Relaxed structures: Pt5PdSe12

One point defect at a time was put into Pt5PdSe12: Pt vacancy (site 2 of 3); Pt interstitial. The perfect cell has 36 atoms. Its lattice was held, and the atoms relaxed.

Pt5PdSe12 (C2/m), relaxed in rVV10:
{"group": "C2/m", "cell": {"a": 6.572, "b": 11.388, "c": 11.068, "beta": 101.41}, "sites": [["Pd", "2a", 0, 0, 0], ["Pt", "2d", 0, 0.5, 0.5], ["Pt", "4g", 0, 0.3334, 0], ["Pt", "4h", 0, 0.1666, 0.5], ["Se", "4i", 0.1258, 0, 0.3773], ["Se", "4i", 0.2069, 0.5, 0.1233], ["Se", "8j", 0.1255, 0.3333, 0.3769], ["Se", "8j", 0.2082, 0.1672, 0.1234]]}

Pt5PdSe12 (C2/m), relaxed in r2SCAN+D3(BJ)-ATM:
{"group": "C2/m", "cell": {"a": 6.42, "b": 11.121, "c": 11.316, "beta": 100.9}, "sites": [["Pd", "2a", 0, 0, 0], ["Pt", "2d", 0, 0.5, 0.5], ["Pt", "4g", 0, 0.3333, 0], ["Pt", "4h", 0, 0.1667, 0.5], ["Se", "4i", 0.1273, 0, 0.3821], ["Se", "4i", 0.2055, 0.5, 0.1183], ["Se", "8j", 0.1273, 0.3334, 0.3819], ["Se", "8j", 0.2064, 0.1669, 0.1183]]}

A neutral Pt vacancy (site 2 of 3) in Pt5PdSe12 (C2/m), 36-atom cell, relaxed in r2SCAN+D3(BJ):
35
Lattice="-6.4158 0 0.0115 -3.2079 5.5565 0.0058 -2.1792 0 -21.9209" pbc="T T T"
Se -7.798 2.027 -20.979
Se -7.839 5.264 -20.972
Se -4.813 3.654 -20.283
Se -2.377 0.024 -17.803
Se -5.579 1.863 -17.799
Se -8.781 3.718 -17.792
Pt -6.646 0.011 -16.476
Pt -3.438 1.871 -16.477
Pt -6.642 3.72 -16.479
Se -4.502 0.012 -15.179
Se -7.706 1.868 -15.171
Se -4.504 3.719 -15.155
Se -2.16 0.018 -12.274
Se -5.373 1.873 -12.268
Se -8.582 3.719 -12.262
Pd -4.298 0.018 -10.955
Pt -4.298 3.722 -10.955
Pt -7.505 1.87 -10.949
Se -6.435 0.018 -9.636
Se -3.222 1.873 -9.641
Se -6.429 3.719 -9.636
Se -4.091 3.719 -6.755
Se -4.093 0.012 -6.73
Se -7.305 1.868 -6.727
Pt -1.949 0.011 -5.434
Pt -5.157 1.871 -5.432
Pt -8.369 3.72 -5.419
Se -6.218 0.024 -4.106
Se -3.016 1.863 -4.11
Se -6.23 3.718 -4.105
Se -3.782 3.654 -1.626
Se -7.213 2.027 -0.919
Se -7.172 5.264 -0.925
Pt -3.208 1.907 0.006
Pd -3.208 5.398 0.006

A neutral Pt vacancy (site 2 of 3) in Pt5PdSe12 (C2/m), 36-atom cell, relaxed in rVV10:
35
Lattice="-6.5722 0 0.0118 -3.2861 5.6939 0.0059 -2.2308 0 -21.6942" pbc="T T T"
Se -7.968 2.072 -20.719
Se -8.014 5.39 -20.72
Se -4.9 3.74 -20.041
Se -2.482 0.02 -17.648
Se -5.762 1.919 -17.643
Se -9.039 3.811 -17.642
Pt -6.853 0.011 -16.298
Pt -3.566 1.918 -16.299
Pt -6.847 3.813 -16.294
Se -4.657 0.015 -14.982
Se -7.938 1.913 -14.973
Se -4.655 3.81 -14.947
Se -2.211 0.021 -12.183
Se -5.503 1.925 -12.178
Se -8.792 3.811 -12.172
Pd -4.401 0.021 -10.841
Pt -7.688 1.919 -10.835
Pt -4.401 3.817 -10.841
Se -6.592 0.021 -9.499
Se -3.3 1.925 -9.504
Se -6.584 3.811 -9.499
Se -4.146 0.015 -6.701
Se -7.437 1.913 -6.698
Se -4.148 3.81 -6.735
Pt -1.95 0.011 -5.385
Pt -5.237 1.918 -5.384
Pt -8.528 3.813 -5.376
Se -6.321 0.02 -4.034
Se -3.041 1.919 -4.039
Se -6.336 3.811 -4.029
Se -3.903 3.74 -1.641
Se -7.407 2.072 -0.951
Se -7.361 5.39 -0.951
Pt -3.286 1.94 0.006
Pd -3.286 5.543 0.006

A neutral Pt interstitial in Pt5PdSe12 (C2/m), 36-atom cell, relaxed in r2SCAN+D3(BJ):
37
Lattice="-6.4158 0 0.0115 -3.2079 5.5565 0.0058 -2.1792 0 -21.9209" pbc="T T T"
Se -4.582 0 -20.457
Se -7.391 2.082 -20.452
Se -4.183 3.474 -20.457
Pt -2.177 0 -20.403
Se -2.173 0 -17.848
Se -5.38 1.852 -17.813
Se -8.588 3.704 -17.807
Pt -6.434 0 -16.515
Pt -3.246 1.864 -16.52
Pt -6.454 3.692 -16.514
Se -4.31 0 -15.199
Se -7.512 1.855 -15.19
Se -4.304 3.702 -15.196
Se -2.156 0 -12.279
Se -5.369 1.856 -12.268
Se -8.577 3.7 -12.263
Pd -4.296 0 -10.956
Pt -4.296 3.703 -10.955
Pt -7.504 1.853 -10.95
Se -6.436 0 -9.632
Se -3.223 1.856 -9.642
Se -6.431 3.701 -9.636
Se -4.284 0 -6.712
Se -7.5 1.856 -6.709
Se -4.292 3.7 -6.715
Pt -2.158 0 -5.397
Pt -5.351 1.861 -5.392
Pt -8.559 3.696 -5.386
Se -6.422 0 -4.059
Se -3.216 1.853 -4.1
Se -6.423 3.704 -4.094
Se -3.997 0 -1.462
Se -7.63 2.096 -1.456
Se -4.422 3.46 -1.462
Pd -6.418 0 -1.434
Pt -3.209 1.852 -0.004
Pt -6.417 3.704 0.001

A neutral Pt interstitial in Pt5PdSe12 (C2/m), 36-atom cell, relaxed in rVV10:
37
Lattice="-6.5722 0 0.0118 -3.2861 5.6939 0.0059 -2.2308 0 -21.6942" pbc="T T T"
Se -4.689 0 -20.204
Pt -2.228 0 -20.186
Se -7.571 2.131 -20.199
Se -4.285 3.563 -20.205
Se -2.225 0 -17.577
Se -5.51 1.899 -17.564
Se -8.796 3.795 -17.558
Pt -6.587 0 -16.238
Pt -3.325 1.912 -16.243
Pt -6.611 3.781 -16.237
Se -4.409 0 -14.905
Se -7.696 1.896 -14.895
Se -4.41 3.798 -14.901
Se -2.205 0 -12.185
Se -5.5 1.903 -12.172
Se -8.786 3.791 -12.166
Pd -4.401 0 -10.839
Pt -7.686 1.9 -10.833
Pt -4.4 3.794 -10.839
Se -6.595 0 -9.494
Se -3.3 1.903 -9.506
Se -6.586 3.791 -9.5
Se -4.392 0 -6.776
Se -7.681 1.898 -6.774
Se -4.395 3.796 -6.78
Pt -2.213 0 -5.443
Pt -5.481 1.909 -5.439
Pt -8.767 3.785 -5.433
Se -6.579 0 -4.096
Se -3.294 1.899 -4.119
Se -6.58 3.795 -4.113
Se -4.101 0 -1.497
Se -7.812 2.144 -1.491
Se -4.526 3.55 -1.497
Pd -6.576 0 -1.436
Pt -3.287 1.897 -0.011
Pt -6.573 3.796 -0.005

A neutral Pt interstitial in Pt5PdSe12 (C2/m), 36-atom cell, relaxed in r2SCAN+D3(BJ)-ATM:
37
Lattice="-6.4202 0 0.0116 -3.2101 5.5603 0.0058 -2.1811 0 -22.22" pbc="T T T"
Se -4.584 0 -20.751
Se -4.187 3.478 -20.751
Pt -2.179 0 -20.672
Se -7.397 2.083 -20.745
Se -2.175 0 -18.104
Se -5.384 1.854 -18.065
Se -8.595 3.707 -18.059
Pt -6.439 0 -16.765
Pt -3.249 1.865 -16.771
Pt -6.459 3.695 -16.765
Se -4.311 0 -15.448
Se -7.519 1.854 -15.44
Se -4.309 3.706 -15.446
Se -2.158 0 -12.427
Se -5.373 1.857 -12.417
Se -8.583 3.703 -12.412
Pd -4.299 0 -11.104
Pt -7.509 1.854 -11.098
Pt -4.299 3.706 -11.104
Se -6.44 0 -9.78
Se -3.225 1.857 -9.789
Se -6.435 3.703 -9.783
Se -4.288 0 -6.765
Se -7.505 1.857 -6.762
Se -4.295 3.704 -6.768
Pt -2.16 0 -5.449
Pt -5.355 1.862 -5.445
Pt -8.566 3.698 -5.439
Se -3.218 1.854 -4.151
Se -6.427 0 -4.107
Se -6.428 3.707 -4.145
Pd -6.423 0 -1.459
Se -3.999 0 -1.464
Se -7.636 2.099 -1.457
Se -4.426 3.461 -1.463
Pt -3.211 1.854 -0.002
Pt -6.421 3.707 0.004
